Relaxed structures: Hf2Ti3NbN6

Biaxial strain was applied to Hf2Ti3NbN6 in the (001) plane. Positive strain is tensile. Indices refer to the conventional cell of the ordered crystal (C2/m). The atoms and the rest of the lattice relaxed, so that the only stress is the imposed one.

Hf2Ti3NbN6 (C2/m), relaxed in PBEsol (VASP):
{"group": "C2/m", "cell": {"a": 15.951, "b": 3.078, "c": 5.311, "beta": 109.31}, "sites": [["Hf", "4i", 0.1653, 0, 0.3265], ["N", "4i", 0.0823, 0, 0.9156], ["N", "4i", 0.0834, 0.5, 0.4149], ["N", "4i", 0.2483, 0, 0.7574], ["Nb", "2c", 0, 0, 0.5], ["Ti", "2b", 0, 0.5, 0], ["Ti", "4i", 0.1649, 0.5, 0.8335]]}

Hf2Ti3NbN6 (C2/m), -2% biaxial strain in the (001) plane, relaxed in r2SCAN (VASP):
{"group": "C2/m", "cell": {"a": 15.737, "b": 3.038, "c": 5.412, "beta": 109.3}, "sites": [["Hf", "4i", 0.165, 0, 0.323], ["N", "4i", 0.0824, 0, 0.9163], ["N", "4i", 0.0842, 0.5, 0.4142], ["N", "4i", 0.2475, 0, 0.7544], ["Nb", "2c", 0, 0, 0.5], ["Ti", "2b", 0, 0.5, 0], ["Ti", "4i", 0.1646, 0.5, 0.8339]]}

Hf2Ti3NbN6 (C2/m), -2% biaxial strain in the (001) plane, relaxed in PBEsol (VASP):
{"group": "C2/m", "cell": {"a": 15.631, "b": 3.016, "c": 5.376, "beta": 109.42}, "sites": [["Hf", "4i", 0.1653, 0, 0.3239], ["N", "4i", 0.082, 0, 0.9147], ["N", "4i", 0.0836, 0.5, 0.4153], ["N", "4i", 0.2472, 0, 0.7568], ["Nb", "2c", 0, 0, 0.5], ["Ti", "2b", 0, 0.5, 0], ["Ti", "4i", 0.1649, 0.5, 0.835]]}

Hf2Ti3NbN6 (C2/m), -1% biaxial strain in the (001) plane, relaxed in r2SCAN (VASP):
{"group": "C2/m", "cell": {"a": 15.897, "b": 3.069, "c": 5.379, "beta": 109.28}, "sites": [["Hf", "4i", 0.165, 0, 0.3246], ["N", "4i", 0.0826, 0, 0.9168], ["N", "4i", 0.0842, 0.5, 0.4141], ["N", "4i", 0.2481, 0, 0.7547], ["Nb", "2c", 0, 0, 0.5], ["Ti", "2b", 0, 0.5, 0], ["Ti", "4i", 0.1646, 0.5, 0.8334]]}

Hf2Ti3NbN6 (C2/m), -1% biaxial strain in the (001) plane, relaxed in PBEsol (VASP):
{"group": "C2/m", "cell": {"a": 15.791, "b": 3.047, "c": 5.342, "beta": 109.33}, "sites": [["Hf", "4i", 0.1653, 0, 0.3253], ["N", "4i", 0.0822, 0, 0.9152], ["N", "4i", 0.0835, 0.5, 0.415], ["N", "4i", 0.2477, 0, 0.7571], ["Nb", "2c", 0, 0, 0.5], ["Ti", "2b", 0, 0.5, 0], ["Ti", "4i", 0.1649, 0.5, 0.8342]]}

Hf2Ti3NbN6 (C2/m), +1% biaxial strain in the (001) plane, relaxed in r2SCAN (VASP):
{"group": "C2/m", "cell": {"a": 16.176, "b": 3.131, "c": 5.324, "beta": 108.97}, "sites": [["Hf", "4i", 0.165, 0, 0.0028], ["N", "4i", 0.0829, 0, 0.2483], ["N", "4i", 0.0842, 0.5, 0.7542], ["N", "4i", 0.2493, 0, 0.7436], ["Nb", "2c", 0, 0, 0.5], ["Ti", "2b", 0, 0.5, 0], ["Ti", "4i", 0.1648, 0.5, 0.4963]]}

Hf2Ti3NbN6 (C2/m), +1% biaxial strain in the (001) plane, relaxed in PBEsol (VASP):
{"group": "C2/m", "cell": {"a": 16.076, "b": 3.109, "c": 5.285, "beta": 109.0}, "sites": [["Hf", "4i", 0.1652, 0, 0.0029], ["N", "4i", 0.0825, 0, 0.2491], ["N", "4i", 0.0834, 0.5, 0.7518], ["N", "4i", 0.2489, 0, 0.7404], ["Nb", "2c", 0, 0, 0.5], ["Ti", "2b", 0, 0.5, 0], ["Ti", "4i", 0.1651, 0.5, 0.4967]]}

Hf2Ti3NbN6 (C2/m), +2% biaxial strain in the (001) plane, relaxed in r2SCAN (VASP):
{"group": "C2/m", "cell": {"a": 16.263, "b": 3.162, "c": 5.303, "beta": 108.36}, "sites": [["Hf", "4i", 0.1649, 0, 0.0017], ["N", "4i", 0.083, 0, 0.2484], ["N", "4i", 0.0843, 0.5, 0.754], ["N", "4i", 0.2499, 0, 0.7447], ["Nb", "2c", 0, 0, 0.5], ["Ti", "2b", 0, 0.5, 0], ["Ti", "4i", 0.1649, 0.5, 0.4962]]}

Hf2Ti3NbN6 (C2/m), +2% biaxial strain in the (001) plane, relaxed in PBEsol (VASP):
{"group": "C2/m", "cell": {"a": 16.172, "b": 3.14, "c": 5.262, "beta": 108.43}, "sites": [["Hf", "4i", 0.1651, 0, 0.0019], ["N", "4i", 0.0826, 0, 0.2492], ["N", "4i", 0.0834, 0.5, 0.7517], ["N", "4i", 0.2495, 0, 0.7415], ["Nb", "2c", 0, 0, 0.5], ["Ti", "2b", 0, 0.5, 0], ["Ti", "4i", 0.1652, 0.5, 0.4969]]}

Hf2Ti3NbN6 (C2/m), +2% biaxial strain in the (001) plane, other dimensions held, relaxed in r2SCAN (VASP):
{"group": "C2/m", "cell": {"a": 16.278, "b": 3.162, "c": 5.362, "beta": 108.66}, "sites": [["Hf", "4i", 0.1647, 0, 0.0022], ["N", "4i", 0.083, 0, 0.2482], ["N", "4i", 0.0844, 0.5, 0.7546], ["N", "4i", 0.2498, 0, 0.7453], ["Nb", "2c", 0, 0, 0.5], ["Ti", "2b", 0, 0.5, 0], ["Ti", "4i", 0.1647, 0.5, 0.4961]]}

Hf2Ti3NbN6 (C2/m), +2% biaxial strain in the (001) plane, other dimensions held, relaxed in PBEsol (VASP):
{"group": "C2/m", "cell": {"a": 16.169, "b": 3.14, "c": 5.323, "beta": 108.64}, "sites": [["Hf", "4i", 0.1649, 0, 0.0022], ["N", "4i", 0.0826, 0, 0.2492], ["N", "4i", 0.0835, 0.5, 0.752], ["N", "4i", 0.2494, 0, 0.742], ["Nb", "2c", 0, 0, 0.5], ["Ti", "2b", 0, 0.5, 0], ["Ti", "4i", 0.1652, 0.5, 0.4967]]}
